Monoclinic Ge2SnSSe2 from first principles

Ge2SnSSe2 was modelled from Pb2SnSSe2 (Imm2; itself made from PbSe by substitution) by replacing Pb by Ge, then rearranging the S and Se atoms into a pattern of space group C2.

r2SCAN: meta-GGA DFT (our DFT code), gave the structure
HSE06: hybrid DFT (our DFT code), at the r2SCAN geometry
PBEsol: plane-wave DFT (our DFT code), relaxed for itself
PET-OMAD-S: machine-learned potential, relaxed for itself

Computing times, on virtual CPUs of a shared AMD EPYC server
Method | k-points | One run
r2SCAN (our DFT code) | 5×4×5 | 2.6 min on 1 CPU
r2SCAN (VASP) | 5×4×5 | not given
PBEsol (our DFT code) | 5×4×5 | 93 s on 1 CPU
LAK (VASP) | 5×4×5 | not given
OFR2 (VASP) | 5×4×5 | not given
HSE06 (our DFT code) | 3×2×3 | 66 s on 2 CPUs
HSEsol (our DFT code) | 3×2×3 | 64 s on 2 CPUs
PET-OMAD-S | n/a | under 1 s on 1 CPU
One run is the wall time to compute the 12-atom cell from scratch, at fixed geometry with those k-points, plus any analysis of its bands, orbitals and charges, which differs between methods.

A machine-learned potential finds that this structure, once disturbed, distorts and gains at least 9 meV per atom. The formation energy's elemental references include the S8 molecule.

The crystal is monoclinic, C2 (No. 5), with a = 6.916 Å, b = 13.064 Å, c = 6.942 Å, β = 111.7°. Its sites are S 2b (0, 0.9221, 1/2), 2a (0, 0.1154, 0); Se 2a (0, 0.4191, 0), 2b (0, 0.2735, 1/2), 2a (0, 0.7666, 0), 2b (0, 0.6005, 1/2); Sn 4c (0.241, 0.0646, 0.744); Ge 4c (0.245, 0.2357, 0.239), 4c (0.244, 0.9011, 0.255). Sn has 2 S at 2.65 to 2.93 and 2 Se at 2.76 to 2.92 Å.

The polar vibrations of monochalcogenides of Ge, Sn or Pb are sensitive to the pseudopotential, the basis and, with a narrow gap or none, the k-mesh. Under one functional, two programs can differ on them by tens of cm⁻¹, and even on whether the cell is stable, so a difference between methods needn't come from the functional. At 0 K, PBEsol finds it unstable, with imaginary vibration at the zone centre (down to 81i cm⁻¹).

Method | Band gap (eV) | Formation energy (eV/atom) | Volume per atom (Å³)
r2SCAN | 0.16 | −0.235 | 24.28
HSE06 | 0.37 | n/a | n/a
PBEsol | 0.00 | −0.304 | 22.60
PET-OMAD-S | n/a | −0.306 | 22.64

The r2SCAN gap is so narrow that the bands may be crossed or inverted.